Relaxed structures: Cu2WP2Cl2

One point defect at a time was put into a sheet of Cu2WP2Cl2: P vacancy; Cl vacancy. The perfect cell has 28 atoms. Its lattice was held, and the atoms relaxed.

A neutral P vacancy in a sheet of Cu2WP2Cl2, 28-atom cell, spin-polarized, relaxed in r2SCAN:
27
Lattice="-10.9789 0.2035 0 0.8702 -10.9463 0 0 0 15.7028" pbc="T T F"
P -0.772 -4.338 6.142
P -9.239 -6.498 6.408
P -4.042 -6.503 6.358
P -9.787 -0.738 6.358
P -5.293 -10.211 6.624
P -0.812 -9.968 6.753
P -6.133 -3.751 6.753
Cu -2.345 -5.389 7.362
Cu 0.183 -2.703 7.362
Cu -4.401 -8.331 7.606
Cu 0.479 -8.24 7.563
Cu -7.78 -5.146 7.563
Cu -7.985 -0.268 7.606
W 0.413 -5.452 7.697
Cu -4.764 -2.358 7.942
Cu -2.99 -0.473 7.942
W -5.039 -5.279 7.965
W -0.091 -0.021 7.965
W -5.429 0.044 8.568
Cl -0.969 -6.813 8.974
Cl -9.292 -3.786 8.974
Cl -9.008 -9.221 9.193
Cl -6.506 -6.563 9.193
Cl -3.508 -4.086 9.236
Cl -1.189 -1.622 9.236
Cl -3.63 -9.138 9.743
Cl -7.132 -0.99 9.743

A neutral P vacancy in a sheet of Cu2WP2Cl2, 28-atom cell, spin-polarized, relaxed in PBEsol:
27
Lattice="-10.8616 0.2011 0 0.8607 -10.8293 0 0 0 15.7028" pbc="T T F"
P -0.762 -4.292 6.136
P -4.002 -6.439 6.339
P -9.678 -0.727 6.339
P -9.126 -6.442 6.409
P -5.246 -10.092 6.602
P -0.819 -9.855 6.768
P -6.075 -3.697 6.768
Cu -2.316 -5.344 7.376
Cu 0.193 -2.678 7.376
Cu -4.371 -8.234 7.62
Cu 0.485 -8.155 7.594
Cu -7.693 -5.101 7.594
Cu -7.909 -0.25 7.62
W 0.412 -5.397 7.712
W -4.982 -5.241 7.981
Cu -4.711 -2.357 7.984
Cu -2.934 -0.468 7.984
W -0.072 -0.023 7.981
W -5.365 0.039 8.547
Cl -0.981 -6.762 8.952
Cl -9.172 -3.723 8.952
Cl -8.886 -9.094 9.174
Cl -6.464 -6.52 9.174
Cl -3.445 -4.035 9.206
Cl -1.183 -1.63 9.206
Cl -3.624 -9.016 9.718
Cl -7.082 -0.947 9.718

A neutral Cl vacancy in a sheet of Cu2WP2Cl2, 28-atom cell, spin-polarized, relaxed in r2SCAN:
27
Lattice="-10.9789 0.2035 0 0.8702 -10.9463 0 0 0 15.7028" pbc="T T F"
P -3.889 -6.686 6.384
P -6.438 -4.289 6.384
P -5.613 -9.951 6.492
P -0.316 -9.731 6.474
P -9.592 -6.208 6.492
P -9.694 -0.906 6.474
P -1.05 -4.045 6.608
P -3.974 -1.294 6.608
Cu -2.845 -4.979 7.481
Cu -4.797 -3.142 7.481
Cu -4.47 -8.415 7.644
Cu -8.128 -4.973 7.644
Cu 0.47 -8.051 7.728
Cu -8.064 -0.02 7.728
W -5.317 -5.65 7.765
Cu 0.183 -2.583 7.768
Cu -2.589 0.026 7.768
W -9.965 -10.59 7.936
W 0.146 -5.333 8.011
W -5.332 -0.178 8.011
Cl -8.597 -9.136 9.091
Cl -3.218 -9.621 9.293
Cl -1.006 -6.882 9.281
Cl -9.407 -3.797 9.293
Cl -6.808 -1.422 9.281
Cl -1.114 -1.184 9.378
Cl -6.276 -6.67 9.589

A neutral Cl vacancy in a sheet of Cu2WP2Cl2, 28-atom cell, spin-polarized, relaxed in PBEsol:
27
Lattice="-10.8616 0.2011 0 0.8607 -10.8293 0 0 0 15.7028" pbc="T T F"
P -3.842 -6.615 6.378
P -6.369 -4.237 6.378
P -5.564 -9.85 6.481
P -0.319 -9.622 6.468
P -9.494 -6.152 6.481
P -9.585 -0.903 6.468
P -1.039 -3.979 6.6
P -3.908 -1.279 6.6
Cu -2.798 -4.923 7.519
Cu -4.744 -3.092 7.519
Cu -4.462 -8.312 7.658
Cu 0.463 -7.967 7.749
Cu -8.026 -4.959 7.658
Cu -7.981 -0.022 7.749
W -5.252 -5.582 7.779
Cu 0.199 -2.556 7.797
Cu -2.564 0.043 7.797
W -9.857 -10.475 7.95
W 0.139 -5.274 8.019
W -5.272 -0.182 8.019
Cl -8.482 -9.014 9.059
Cl -3.177 -9.493 9.266
Cl -1.022 -6.823 9.255
Cl -9.283 -3.748 9.266
Cl -6.748 -1.434 9.255
Cl -1.121 -1.192 9.354
Cl -6.23 -6.62 9.567
